Relaxed structures: Ca2RhIr3Sn4

In Ca2RhIr3Sn4, one Sn atom in 12 (site 2 of 3) was replaced by As or Pb. All runs used one cell of 30 atoms, in which the atoms and the lattice relaxed.

Ca2RhIr3Sn4 (C222), relaxed in r2SCAN:
{"group": "C222", "cell": {"a": 6.259, "b": 6.269, "c": 10.926}, "sites": [["Ca", "4k", 0.25, 0.25, 0.758], ["Ir", "2b", 0, 0.5, 0], ["Ir", "4k", 0.25, 0.25, 0.3659], ["Rh", "2a", 0, 0, 0], ["Sn", "2c", 0, 0.5, 0.5], ["Sn", "2d", 0, 0, 0.5], ["Sn", "4k", 0.25, 0.25, 0.1279]]}

Ca2RhIr3Sn4 (C222), relaxed in PBEsol:
{"group": "C222", "cell": {"a": 6.201, "b": 6.21, "c": 10.963}, "sites": [["Ca", "4k", 0.25, 0.25, 0.7588], ["Ir", "2b", 0, 0.5, 0], ["Ir", "4k", 0.25, 0.25, 0.3651], ["Rh", "2a", 0, 0, 0], ["Sn", "2c", 0, 0.5, 0.5], ["Sn", "2d", 0, 0, 0.5], ["Sn", "4k", 0.25, 0.25, 0.1288]]}

Ca2RhIr3Sn4 (C222), relaxed in HSE06:
{"group": "C222", "cell": {"a": 6.248, "b": 6.26, "c": 10.893}, "sites": [["Ca", "4k", 0.25, 0.25, 0.7576], ["Ir", "2b", 0, 0.5, 0], ["Ir", "4k", 0.25, 0.25, 0.3656], ["Rh", "2a", 0, 0, 0], ["Sn", "2c", 0, 0.5, 0.5], ["Sn", "2d", 0, 0, 0.5], ["Sn", "4k", 0.25, 0.25, 0.1271]]}

Ca2RhIr3Sn4 (C222), relaxed in HSE12s:
{"group": "C222", "cell": {"a": 6.252, "b": 6.264, "c": 10.825}, "sites": [["Ca", "4k", 0.25, 0.25, 0.7581], ["Ir", "2b", 0, 0.5, 0], ["Ir", "4k", 0.25, 0.25, 0.366], ["Rh", "2a", 0, 0, 0], ["Sn", "2c", 0, 0.5, 0.5], ["Sn", "2d", 0, 0, 0.5], ["Sn", "4k", 0.25, 0.25, 0.1266]]}

As substituting for Sn (site 2 of 3) in Ca2RhIr3Sn4 (C222), 1 in 12, relaxed in r2SCAN:
{"group": "C222", "cell": {"a": 6.266, "b": 18.824, "c": 10.778}, "sites": [["As", "2d", 0, 0, 0.5], ["Ca", "4k", 0.25, 0.25, 0.7565], ["Ca", "8l", 0.2493, 0.0838, 0.2444], ["Ir", "2b", 0, 0.5, 0], ["Ir", "4g", 0, 0.1662, 0], ["Ir", "4k", 0.25, 0.25, 0.3686], ["Ir", "8l", 0.2319, 0.077, 0.6284], ["Rh", "2a", 0, 0, 0], ["Rh", "4g", 0, 0.3336, 0], ["Sn", "2c", 0, 0.5, 0.5], ["Sn", "4h", 0, 0.1675, 0.5], ["Sn", "4h", 0, 0.3367, 0.5], ["Sn", "4k", 0.25, 0.25, 0.1287], ["Sn", "8l", 0.2491, 0.4166, 0.8699]]}

As substituting for Sn (site 2 of 3) in Ca2RhIr3Sn4 (C222), 1 in 12, relaxed in PBEsol:
{"group": "C222", "cell": {"a": 6.2, "b": 18.62, "c": 10.843}, "sites": [["As", "2d", 0, 0, 0.5], ["Ca", "4k", 0.25, 0.25, 0.7569], ["Ca", "8l", 0.2496, 0.416, 0.2427], ["Ir", "2b", 0, 0.5, 0], ["Ir", "4g", 0, 0.1663, 0], ["Ir", "4k", 0.25, 0.25, 0.3678], ["Ir", "8l", 0.2309, 0.0766, 0.6298], ["Rh", "2a", 0, 0, 0], ["Rh", "4g", 0, 0.3334, 0], ["Sn", "2c", 0, 0.5, 0.5], ["Sn", "4h", 0, 0.1672, 0.5], ["Sn", "4h", 0, 0.3368, 0.5], ["Sn", "4k", 0.25, 0.25, 0.1299], ["Sn", "8l", 0.2492, 0.4165, 0.8691]]}

As substituting for Sn (site 2 of 3) in Ca2RhIr3Sn4 (C222), 1 in 12, relaxed in HSE06:
{"group": "C222", "cell": {"a": 6.261, "b": 18.812, "c": 10.724}, "sites": [["As", "2d", 0, 0, 0.5], ["Ca", "4k", 0.25, 0.25, 0.7549], ["Ca", "8l", 0.25, 0.0839, 0.2444], ["Ir", "2b", 0, 0.5, 0], ["Ir", "4g", 0, 0.1667, 0], ["Ir", "4k", 0.25, 0.25, 0.3696], ["Ir", "8l", 0.2315, 0.0765, 0.6291], ["Rh", "2a", 0, 0, 0], ["Rh", "4g", 0, 0.3331, 0], ["Sn", "2c", 0, 0.5, 0.5], ["Sn", "4h", 0, 0.1669, 0.5], ["Sn", "4h", 0, 0.3371, 0.5], ["Sn", "4k", 0.25, 0.25, 0.1289], ["Sn", "8l", 0.2492, 0.4163, 0.8713]]}

As substituting for Sn (site 2 of 3) in Ca2RhIr3Sn4 (C222), 1 in 12, relaxed in HSE12s:
{"group": "C222", "cell": {"a": 6.269, "b": 18.836, "c": 10.642}, "sites": [["As", "2d", 0, 0, 0.5], ["Ca", "4k", 0.25, 0.25, 0.756], ["Ca", "8l", 0.249, 0.0837, 0.2444], ["Ir", "2b", 0, 0.5, 0], ["Ir", "4g", 0, 0.1665, 0], ["Ir", "4k", 0.25, 0.25, 0.3698], ["Ir", "8l", 0.2318, 0.0768, 0.6281], ["Rh", "2a", 0, 0, 0], ["Rh", "4g", 0, 0.3333, 0], ["Sn", "2c", 0, 0.5, 0.5], ["Sn", "4h", 0, 0.1671, 0.5], ["Sn", "4h", 0, 0.337, 0.5], ["Sn", "4k", 0.25, 0.25, 0.1279], ["Sn", "8l", 0.2491, 0.4164, 0.8715]]}

Pb substituting for Sn (site 2 of 3) in Ca2RhIr3Sn4 (C222), 1 in 12, relaxed in r2SCAN:
{"group": "C222", "cell": {"a": 6.293, "b": 18.846, "c": 10.916}, "sites": [["Ca", "4k", 0.25, 0.25, 0.7594], ["Ca", "8l", 0.2478, 0.416, 0.2406], ["Ir", "2b", 0, 0.5, 0], ["Ir", "4g", 0, 0.1666, 0], ["Ir", "4k", 0.25, 0.25, 0.3652], ["Ir", "8l", 0.2439, 0.4143, 0.6353], ["Pb", "2d", 0, 0, 0.5], ["Rh", "2a", 0, 0, 0], ["Rh", "4g", 0, 0.3335, 0], ["Sn", "2c", 0, 0.5, 0.5], ["Sn", "4h", 0, 0.1674, 0.5], ["Sn", "4h", 0, 0.3322, 0.5], ["Sn", "4k", 0.25, 0.25, 0.127], ["Sn", "8l", 0.2497, 0.0833, 0.8727]]}

Pb substituting for Sn (site 2 of 3) in Ca2RhIr3Sn4 (C222), 1 in 12, relaxed in PBEsol:
{"group": "C222", "cell": {"a": 6.231, "b": 18.665, "c": 10.96}, "sites": [["Ca", "4k", 0.25, 0.25, 0.7601], ["Ca", "8l", 0.248, 0.4161, 0.2397], ["Ir", "2b", 0, 0.5, 0], ["Ir", "4g", 0, 0.1666, 0], ["Ir", "4k", 0.25, 0.25, 0.3642], ["Ir", "8l", 0.2439, 0.4143, 0.6362], ["Pb", "2d", 0, 0, 0.5], ["Rh", "2a", 0, 0, 0], ["Rh", "4g", 0, 0.3335, 0], ["Sn", "2c", 0, 0.5, 0.5], ["Sn", "4h", 0, 0.1673, 0.5], ["Sn", "4h", 0, 0.3322, 0.5], ["Sn", "4k", 0.25, 0.25, 0.1278], ["Sn", "8l", 0.2497, 0.0832, 0.8718]]}

Pb substituting for Sn (site 2 of 3) in Ca2RhIr3Sn4 (C222), 1 in 12, relaxed in HSE06:
{"group": "C222", "cell": {"a": 6.281, "b": 18.807, "c": 10.888}, "sites": [["Ca", "4k", 0.25, 0.25, 0.7588], ["Ca", "8l", 0.2482, 0.4161, 0.2414], ["Ir", "2b", 0, 0.5, 0], ["Ir", "4g", 0, 0.1665, 0], ["Ir", "4k", 0.25, 0.25, 0.3647], ["Ir", "8l", 0.2443, 0.4144, 0.6355], ["Pb", "2d", 0, 0, 0.5], ["Rh", "2a", 0, 0, 0], ["Rh", "4g", 0, 0.3335, 0], ["Sn", "2c", 0, 0.5, 0.5], ["Sn", "4h", 0, 0.1674, 0.5], ["Sn", "4h", 0, 0.3322, 0.5], ["Sn", "4k", 0.25, 0.25, 0.126], ["Sn", "8l", 0.2498, 0.0832, 0.8734]]}

Pb substituting for Sn (site 2 of 3) in Ca2RhIr3Sn4 (C222), 1 in 12, relaxed in HSE12s:
{"group": "C222", "cell": {"a": 6.286, "b": 18.82, "c": 10.815}, "sites": [["Ca", "4k", 0.25, 0.25, 0.7591], ["Ca", "8l", 0.2481, 0.4161, 0.241], ["Ir", "2b", 0, 0.5, 0], ["Ir", "4g", 0, 0.1665, 0], ["Ir", "4k", 0.25, 0.25, 0.3651], ["Ir", "8l", 0.2444, 0.4144, 0.635], ["Pb", "2d", 0, 0, 0.5], ["Rh", "2a", 0, 0, 0], ["Rh", "4g", 0, 0.3335, 0], ["Sn", "2c", 0, 0.5, 0.5], ["Sn", "4h", 0, 0.1675, 0.5], ["Sn", "4h", 0, 0.3322, 0.5], ["Sn", "4k", 0.25, 0.25, 0.1255], ["Sn", "8l", 0.2498, 0.0832, 0.8738]]}
